Relaxed structures: TeI2

Hydrostatic pressure was applied to TeI2. The atoms and the lattice relaxed at each pressure.

TeI2 (P42/mnm), unstable to distortion according to a learned potential, relaxed in PBE+D3(BJ) (ABINIT):
{"group": "P4_2/mnm", "cell": {"a": 8.275, "c": 4.076}, "sites": [["I", "4f", 0.1883, 0.8117, 0.5], ["Te", "2a", 0, 0, 0]]}

TeI2 (P42/mnm), at 0.5 GPa, relaxed in PBE+D3(BJ) (ABINIT):
{"group": "P4_2/mnm", "cell": {"a": 8.139, "c": 4.032}, "sites": [["I", "4f", 0.1928, 0.8072, 0.5], ["Te", "2a", 0, 0, 0]]}

TeI2 (P42/mnm), at 1 GPa, relaxed in PBE+D3(BJ) (ABINIT):
{"group": "P4_2/mnm", "cell": {"a": 8.044, "c": 3.993}, "sites": [["I", "4f", 0.1961, 0.8039, 0.5], ["Te", "2a", 0, 0, 0]]}

TeI2 (P42/mnm), at 2 GPa, relaxed in PBE+D3(BJ) (ABINIT):
{"group": "P4_2/mnm", "cell": {"a": 7.91, "c": 3.929}, "sites": [["I", "4f", 0.2012, 0.7988, 0.5], ["Te", "2a", 0, 0, 0]]}
